Computed properties of Nb3TeSe8 (C2/m)

This crystal was modelled from TeSe2 (C2/m) by replacing 75% of the Te by Nb in an ordered pattern.

Structure relaxed by r2SCAN+D3(BJ) in our DFT code. Relaxed separately: the hybrid HSE06+D3(BJ) (our DFT code) and rVV10 (our DFT code).

Computing times, on virtual CPUs of a shared AMD EPYC server
Method | k-points | One run
r2SCAN+D3(BJ) (our DFT code) | 5×5×4 | 1.8 min on 1 CPU
rVV10 (our DFT code) | 5×5×4 | 65 s on 1 CPU
HLE17 (VASP) | 5×5×4 | not given
HSE06+D3(BJ) (our DFT code) | 5×5×4 | 90 s on 6 CPUs
One run is the wall time to compute the 12-atom cell from scratch, at fixed geometry with those k-points, plus any analysis of its bands, orbitals and charges, which differs between methods.

The cell's proportions changed by 35% as it relaxed. HSE06+D3(BJ) (our DFT code): In tests on layered crystals, this functional made a layer's own lattice about 1% too small, and put the layers about 3% too close. HSE06+D3(BJ) tends to make a metal's bands too wide and its moments too large, so a GGA is often nearer to measurement. The density of states is a broadened average over interpolated bands, and can be 20% or more from the value at the Fermi level itself.

Property | r2SCAN+D3(BJ) | HSE06+D3(BJ) | rVV10
Formation energy (eV/atom) | −0.651 | −0.622 | −0.508
Volume per atom (Å³) | 23.40 | 21.52 | 24.26
Bulk modulus (GPa) | n/a | n/a | 41
Density of states within 0.4 eV of E_F (states/eV per atom) | 0.52 | 0.34 | 0.58
Shear modulus (GPa) | n/a | n/a | 21
Debye temperature from elasticity (K) | n/a | n/a | 216

It has no band gap in r2SCAN+D3(BJ), and the states at the Fermi level are mainly Nb d and Se p. It has none in HSE06+D3(BJ) either.

At 0 K, r2SCAN+D3(BJ) finds it unstable, with imaginary vibration at the zone centre (down to 41i cm⁻¹).

The crystal is monoclinic (C2/m). Its primitive cell in extended XYZ format, in Å:
12
Lattice="6.0639 -3.6997 -0.0905 6.0639 3.6997 -0.0905 0.1321 0 6.2566" pbc="T T T"
Se 4.525 -0.081 2.003
Se 4.471 -1.85 5.091
Se 10.589 0.081 1.912
Se 4.712 1.85 5.316
Se 1.671 0.081 4.163
Se 7.548 1.85 0.76
Se 7.735 -0.081 4.073
Se 7.789 -1.85 0.984
Nb 6.064 -3.396 -0.091
Nb 6.064 -0.304 -0.091
Nb 6.13 -1.85 3.038
Te 6.13 1.85 3.038